Relaxed structures: GaAlO3

In GaAlO3, one Al atom in 8 was replaced by Ce or Pb. All runs used one cell of 40 atoms, in which the atoms and the lattice relaxed.

Ce substituting for Al in GaAlO3 (R32), 1 in 8, spin-polarized, relaxed in PBE (VASP):
{"group": "R3", "cell": {"a": 10.082, "c": 13.459}, "sites": [["Al", "3a", 0, 0, 0.1005], ["Al", "9b", 0.0034, 0.5047, 0.8944], ["Al", "9b", 0.0126, 0.5058, 0.1024], ["Ce", "3a", 0, 0, 0.8611], ["Ga", "3a", 0, 0, 0.3961], ["Ga", "3a", 0, 0, 0.6053], ["Ga", "9b", 0.1635, 0.8241, 0.7254], ["Ga", "9b", 0.1683, 0.3418, 0.9387], ["O", "9b", 0.0018, 0.3303, 0.8395], ["O", "9b", 0.0041, 0.1557, 0.0046], ["O", "9b", 0.0059, 0.6464, 0.9964], ["O", "9b", 0.0099, 0.7925, 0.8298], ["O", "9b", 0.0222, 0.1863, 0.3353], ["O", "9b", 0.1566, 0.1512, 0.5014], ["O", "9b", 0.1652, 0.1609, 0.1666], ["O", "9b", 0.171, 0.4863, 0.3446]]}

Pb substituting for Al in GaAlO3 (R32), 1 in 8, spin-polarized, relaxed in PBE (VASP):
{"group": "R3", "cell": {"a": 10.046, "c": 13.532}, "sites": [["Al", "3a", 0, 0, 0.1046], ["Al", "9b", 0.0004, 0.5014, 0.8955], ["Al", "9b", 0.0104, 0.5043, 0.1012], ["Ga", "3a", 0, 0, 0.3968], ["Ga", "3a", 0, 0, 0.6052], ["Ga", "9b", 0.1649, 0.8286, 0.7253], ["Ga", "9b", 0.17, 0.3428, 0.938], ["O", "9b", 0.0034, 0.3293, 0.838], ["O", "9b", 0.0036, 0.6472, 0.9964], ["O", "9b", 0.0066, 0.1583, 0.0082], ["O", "9b", 0.0112, 0.798, 0.828], ["O", "9b", 0.0221, 0.1862, 0.3353], ["O", "9b", 0.1569, 0.1531, 0.5002], ["O", "9b", 0.1669, 0.1627, 0.1689], ["O", "9b", 0.1689, 0.4817, 0.3379], ["Pb", "3a", 0, 0, 0.875]]}
